Relaxed structures: TaC

In TaC, every C atom was replaced by B or Ge. Each began in the structure of TaC, and the atoms and the lattice relaxed within its symmetry.

TaC (Fm-3m), relaxed in r2SCAN (our DFT code):
{"group": "Fm-3m", "cell": {"a": 4.462}, "sites": [["C", "4b", 0, 0, 0.5], ["Ta", "4a", 0, 0, 0]]}

TaC (Fm-3m), relaxed in WC (GPAW):
{"group": "Fm-3m", "cell": {"a": 4.448}, "sites": [["C", "4b", 0, 0, 0.5], ["Ta", "4a", 0, 0, 0]]}

TaC (Fm-3m), relaxed in MS1 (VASP):
{"group": "Fm-3m", "cell": {"a": 4.451}, "sites": [["C", "4b", 0, 0, 0.5], ["Ta", "4a", 0, 0, 0]]}

TaC (Fm-3m), relaxed in TPSS (VASP):
{"group": "Fm-3m", "cell": {"a": 4.472}, "sites": [["C", "4b", 0, 0, 0.5], ["Ta", "4a", 0, 0, 0]]}

TaC (Fm-3m), relaxed in HSE06 (our DFT code):
{"group": "Fm-3m", "cell": {"a": 4.449}, "sites": [["C", "4b", 0, 0, 0.5], ["Ta", "4a", 0, 0, 0]]}

TaB (Fm-3m), relaxed in r2SCAN (our DFT code):
{"group": "Fm-3m", "cell": {"a": 4.584}, "sites": [["B", "4b", 0, 0, 0.5], ["Ta", "4a", 0, 0, 0]]}

TaB (Fm-3m), relaxed in MS1 (VASP):
{"group": "Fm-3m", "cell": {"a": 4.569}, "sites": [["B", "4b", 0, 0, 0.5], ["Ta", "4a", 0, 0, 0]]}

TaB (Fm-3m), relaxed in TPSS (VASP):
{"group": "Fm-3m", "cell": {"a": 4.583}, "sites": [["B", "4b", 0, 0, 0.5], ["Ta", "4a", 0, 0, 0]]}

TaB (Fm-3m), relaxed in HSE06 (our DFT code):
{"group": "Fm-3m", "cell": {"a": 4.576}, "sites": [["B", "4b", 0, 0, 0.5], ["Ta", "4a", 0, 0, 0]]}

TaB (Fm-3m), relaxed in AM05 (SIESTA):
{"group": "Fm-3m", "cell": {"a": 4.555}, "sites": [["B", "4b", 0, 0, 0.5], ["Ta", "4a", 0, 0, 0]]}

TaGe (Fm-3m), unstable to distortion according to a learned potential, relaxed in r2SCAN (our DFT code):
{"group": "Fm-3m", "cell": {"a": 5.227}, "sites": [["Ge", "4b", 0, 0, 0.5], ["Ta", "4a", 0, 0, 0]]}

TaGe (Fm-3m), unstable to distortion according to a learned potential, relaxed in PBEsol (VASP):
{"group": "Fm-3m", "cell": {"a": 5.199}, "sites": [["Ge", "4b", 0, 0, 0.5], ["Ta", "4a", 0, 0, 0]]}

TaGe (Fm-3m), unstable to distortion according to a learned potential, relaxed in WC (GPAW):
{"group": "Fm-3m", "cell": {"a": 5.212}, "sites": [["Ge", "4b", 0, 0, 0.5], ["Ta", "4a", 0, 0, 0]]}

TaGe (Fm-3m), unstable to distortion according to a learned potential, relaxed in MS1 (VASP):
{"group": "Fm-3m", "cell": {"a": 5.189}, "sites": [["Ge", "4b", 0, 0, 0.5], ["Ta", "4a", 0, 0, 0]]}

TaGe (Fm-3m), unstable to distortion according to a learned potential, relaxed in TPSS (VASP):
{"group": "Fm-3m", "cell": {"a": 5.231}, "sites": [["Ge", "4b", 0, 0, 0.5], ["Ta", "4a", 0, 0, 0]]}

TaGe (Fm-3m), unstable to distortion according to a learned potential, relaxed in HSE06 (our DFT code):
{"group": "Fm-3m", "cell": {"a": 5.217}, "sites": [["Ge", "4b", 0, 0, 0.5], ["Ta", "4a", 0, 0, 0]]}

TaGe (Fm-3m), unstable to distortion according to a learned potential, relaxed in AM05 (SIESTA):
{"group": "Fm-3m", "cell": {"a": 5.207}, "sites": [["Ge", "4b", 0, 0, 0.5], ["Ta", "4a", 0, 0, 0]]}

TaB (Fm-3m), held on the lattice of TaC, relaxed in r2SCAN (our DFT code):
{"group": "Fm-3m", "cell": {"a": 4.462}, "sites": [["B", "4b", 0, 0, 0.5], ["Ta", "4a", 0, 0, 0]]}

TaB (Fm-3m), held on the lattice of TaC, relaxed in MS1 (VASP):
{"group": "Fm-3m", "cell": {"a": 4.451}, "sites": [["B", "4b", 0, 0, 0.5], ["Ta", "4a", 0, 0, 0]]}

TaB (Fm-3m), held on the lattice of TaC, relaxed in TPSS (VASP):
{"group": "Fm-3m", "cell": {"a": 4.472}, "sites": [["B", "4b", 0, 0, 0.5], ["Ta", "4a", 0, 0, 0]]}

TaB (Fm-3m), held on the lattice of TaC, relaxed in HSE06 (our DFT code):
{"group": "Fm-3m", "cell": {"a": 4.449}, "sites": [["B", "4b", 0, 0, 0.5], ["Ta", "4a", 0, 0, 0]]}

TaB (Fm-3m), held on the lattice of TaC, relaxed in AM05 (SIESTA):
{"group": "Fm-3m", "cell": {"a": 4.437}, "sites": [["B", "4b", 0, 0, 0.5], ["Ta", "4a", 0, 0, 0]]}
